Relaxed structures: Tl5Te3

In Tl5Te3, one Te atom in 12 (10-fold site) was replaced by P, S or Se. All runs used one cell of 32 atoms, in which the atoms and the lattice relaxed.

Tl5Te3 (I4/mcm), relaxed in r2SCAN (VASP):
{"group": "I4/mcm", "cell": {"a": 9.091, "c": 12.762}, "sites": [["Te", "4a", 0, 0, 0.25], ["Te", "8h", 0.1592, 0.3408, 0.5], ["Tl", "4c", 0, 0, 0], ["Tl", "16l", 0.1474, 0.3526, 0.157]]}

Tl5Te3 (I4/mcm), relaxed in LDA (CP2K):
{"group": "I4/mcm", "cell": {"a": 8.774, "c": 12.494}, "sites": [["Te", "4a", 0, 0, 0.25], ["Te", "8h", 0.1577, 0.3423, 0.5], ["Tl", "4c", 0, 0, 0], ["Tl", "16l", 0.147, 0.353, 0.1599]]}

P substituting for Te (10-fold site) in Tl5Te3 (I4/mcm), 1 in 12, relaxed in r2SCAN (VASP):
32
Lattice="-0.0002 9.0916 0.0003 9.0918 -0.0002 -0.0003 0.0004 -0.0004 -12.7405" pbc="T T T"
Tl 9.088 0.005 -12.526
Tl 3.322 1.454 -10.79
Tl 7.635 3.323 -10.79
Tl 1.455 5.772 -10.79
Tl 5.77 7.635 -10.79
Te 4.545 4.544 -9.805
Te 0.002 -0.001 -9.694
Tl 5.971 1.198 -8.395
Tl 1.199 3.122 -8.394
Tl 7.892 5.967 -8.392
Tl 3.126 7.891 -8.391
Tl 4.545 4.543 -6.7
Te 3.023 1.451 -6.398
Te 7.641 3.022 -6.398
Te 1.452 6.068 -6.397
Te 6.069 7.64 -6.397
Tl 0.001 -0.001 -5.345
Tl 5.581 1.541 -4.368
Tl 1.543 3.51 -4.366
Tl 7.548 5.58 -4.367
Tl 3.511 7.546 -4.365
Te 4.546 4.544 -3.434
P 0.001 0.001 -2.358
Tl 2.828 1.063 -2.093
Tl 8.028 2.83 -2.094
Tl 1.062 6.265 -2.094
Tl 6.263 8.029 -2.094
Tl 4.545 4.547 -0.306
Te 5.945 1.505 -0.067
Te 1.506 3.149 -0.067
Te 7.584 5.943 -0.069
Te 3.151 7.583 -0.069

P substituting for Te (10-fold site) in Tl5Te3 (I4/mcm), 1 in 12, relaxed in PBEsol (VASP):
32
Lattice="0.0001 8.8193 0.0001 8.8193 0.0001 0.0001 -0.0002 -0.0002 -12.532" pbc="T T T"
Tl 0 0 -12.347
Tl 3.164 1.362 -10.601
Tl 7.457 3.165 -10.6
Tl 1.364 5.655 -10.6
Tl 5.653 7.455 -10.599
Te 4.41 4.409 -9.6
Te 0 0.001 -9.42
Tl 5.762 1.211 -8.292
Tl 1.212 3.057 -8.291
Tl 7.61 5.764 -8.291
Tl 3.055 7.61 -8.29
Tl 4.41 4.41 -6.521
Te 2.944 1.367 -6.288
Te 7.452 2.944 -6.29
Te 1.367 5.875 -6.288
Te 5.875 7.452 -6.289
Tl -0.001 0 -5.306
Tl 5.452 1.47 -4.279
Tl 1.469 3.367 -4.279
Tl 7.349 5.451 -4.279
Tl 3.367 7.35 -4.279
Te 4.409 4.409 -3.32
P 0 0 -2.478
Tl 2.766 1.063 -2.094
Tl 7.756 2.765 -2.094
Tl 1.063 6.053 -2.095
Tl 6.053 7.756 -2.095
Tl 4.412 4.408 -0.233
Te 5.747 1.415 -0.061
Te 1.416 3.074 -0.062
Te 7.403 5.746 -0.061
Te 3.074 7.402 -0.063

P substituting for Te (10-fold site) in Tl5Te3 (I4/mcm), 1 in 12, relaxed in LDA (CP2K):
32
Lattice="0.0002 8.7601 0.0003 8.7602 0.0002 0 0 -0.0004 -12.4091" pbc="T T T"
Tl 8.758 0.002 -12.2
Tl 3.166 1.366 -10.475
Tl 7.392 3.164 -10.476
Tl 1.364 5.596 -10.476
Tl 5.598 7.396 -10.477
Te 4.38 4.38 -9.523
Te 0.001 8.758 -9.255
Tl 5.749 1.178 -8.226
Tl 1.178 3.012 -8.226
Tl 7.581 5.746 -8.226
Tl 3.015 7.582 -8.227
Tl 4.38 4.379 -6.478
Te 2.919 1.364 -6.223
Te 7.397 2.918 -6.222
Te 1.365 5.841 -6.224
Te 5.842 7.395 -6.223
Tl 0.001 -0.001 -5.275
Tl 5.415 1.457 -4.215
Tl 1.458 3.346 -4.216
Tl 7.304 5.415 -4.216
Tl 3.345 7.303 -4.216
Te 4.381 4.379 -3.306
P 0 -0.001 -2.483
Tl 2.739 1.04 -2.097
Tl 7.719 2.741 -2.097
Tl 1.042 6.02 -2.096
Tl 6.019 7.718 -2.096
Tl 4.378 4.383 -0.253
Te 5.72 1.41 -0.059
Te 1.409 3.038 -0.058
Te 7.35 5.718 -0.059
Te 3.04 7.351 -0.057

S substituting for Te (10-fold site) in Tl5Te3 (I4/mcm), 1 in 12, relaxed in r2SCAN (VASP):
{"group": "P4", "cell": {"a": 9.081, "c": 12.791}, "sites": [["S", "1a", 0, 0, 0.1906], ["Te", "1a", 0, 0, 0.7487], ["Te", "1b", 0.5, 0.5, 0.2712], ["Te", "1b", 0.5, 0.5, 0.7668], ["Te", "4d", 0.1565, 0.6653, 0.0004], ["Te", "4d", 0.161, 0.3373, 0.501], ["Tl", "1a", 0, 0, 0.426], ["Tl", "1a", 0, 0, 0.98], ["Tl", "1b", 0.5, 0.5, 0.022], ["Tl", "1b", 0.5, 0.5, 0.5242], ["Tl", "4d", 0.1203, 0.3175, 0.1629], ["Tl", "4d", 0.1303, 0.662, 0.6578], ["Tl", "4d", 0.16, 0.3682, 0.845], ["Tl", "4d", 0.1689, 0.6192, 0.3437]]}

S substituting for Te (10-fold site) in Tl5Te3 (I4/mcm), 1 in 12, relaxed in PBEsol (VASP):
{"group": "P4", "cell": {"a": 8.838, "c": 12.496}, "sites": [["S", "1a", 0, 0, 0.2132], ["Te", "1a", 0, 0, 0.7332], ["Te", "1b", 0.5, 0.5, 0.2655], ["Te", "1b", 0.5, 0.5, 0.7659], ["Te", "4d", 0.1572, 0.6573, 0.0006], ["Te", "4d", 0.1585, 0.3429, 0.4989], ["Tl", "1a", 0, 0, 0.4487], ["Tl", "1a", 0, 0, 0.983], ["Tl", "1b", 0.5, 0.5, 0.0185], ["Tl", "1b", 0.5, 0.5, 0.5193], ["Tl", "4d", 0.1208, 0.3158, 0.1658], ["Tl", "4d", 0.1348, 0.6594, 0.6582], ["Tl", "4d", 0.1549, 0.3613, 0.8428], ["Tl", "4d", 0.1661, 0.6252, 0.34]]}

S substituting for Te (10-fold site) in Tl5Te3 (I4/mcm), 1 in 12, relaxed in LDA (CP2K):
{"group": "P4", "cell": {"a": 8.773, "c": 12.399}, "sites": [["S", "1a", 0, 0, 0.214], ["Te", "1a", 0, 0, 0.731], ["Te", "1b", 0.5, 0.5, 0.2665], ["Te", "1b", 0.5, 0.5, 0.7673], ["Te", "4d", 0.1579, 0.6586, 0.0008], ["Te", "4d", 0.1593, 0.342, 0.4986], ["Tl", "1a", 0, 0, 0.448], ["Tl", "1a", 0, 0, 0.9811], ["Tl", "1b", 0.5, 0.5, 0.0201], ["Tl", "1b", 0.5, 0.5, 0.5209], ["Tl", "4d", 0.1196, 0.3154, 0.1673], ["Tl", "4d", 0.1329, 0.6604, 0.6593], ["Tl", "4d", 0.156, 0.3634, 0.8414], ["Tl", "4d", 0.1659, 0.625, 0.3385]]}

Se substituting for Te (10-fold site) in Tl5Te3 (I4/mcm), 1 in 12, relaxed in r2SCAN (VASP):
{"group": "P422", "cell": {"a": 9.067, "c": 12.68}, "sites": [["Se", "1a", 0, 0, 0], ["Te", "1b", 0, 0, 0.5], ["Te", "1c", 0.5, 0.5, 0], ["Te", "1d", 0.5, 0.5, 0.5], ["Te", "8p", 0.1601, 0.3432, 0.2489], ["Tl", "2g", 0, 0, 0.238], ["Tl", "2h", 0.5, 0.5, 0.2493], ["Tl", "8p", 0.1455, 0.3479, 0.9093], ["Tl", "8p", 0.1456, 0.3496, 0.5933]]}

Se substituting for Te (10-fold site) in Tl5Te3 (I4/mcm), 1 in 12, relaxed in PBEsol (VASP):
{"group": "P422", "cell": {"a": 8.813, "c": 12.52}, "sites": [["Se", "1a", 0, 0, 0], ["Te", "1b", 0, 0, 0.5], ["Te", "1c", 0.5, 0.5, 0], ["Te", "1d", 0.5, 0.5, 0.5], ["Te", "8p", 0.1582, 0.3458, 0.2491], ["Tl", "2g", 0, 0, 0.2393], ["Tl", "2h", 0.5, 0.5, 0.2493], ["Tl", "8p", 0.1451, 0.3474, 0.9106], ["Tl", "8p", 0.1457, 0.35, 0.5917]]}

Se substituting for Te (10-fold site) in Tl5Te3 (I4/mcm), 1 in 12, relaxed in LDA (CP2K):
{"group": "P422", "cell": {"a": 8.749, "c": 12.424}, "sites": [["Se", "1a", 0, 0, 0], ["Te", "1b", 0, 0, 0.5], ["Te", "1c", 0.5, 0.5, 0], ["Te", "1d", 0.5, 0.5, 0.5], ["Te", "8p", 0.159, 0.345, 0.2491], ["Tl", "2g", 0, 0, 0.2392], ["Tl", "2h", 0.5, 0.5, 0.2492], ["Tl", "8p", 0.1445, 0.3471, 0.9121], ["Tl", "8p", 0.1454, 0.3503, 0.5903]]}
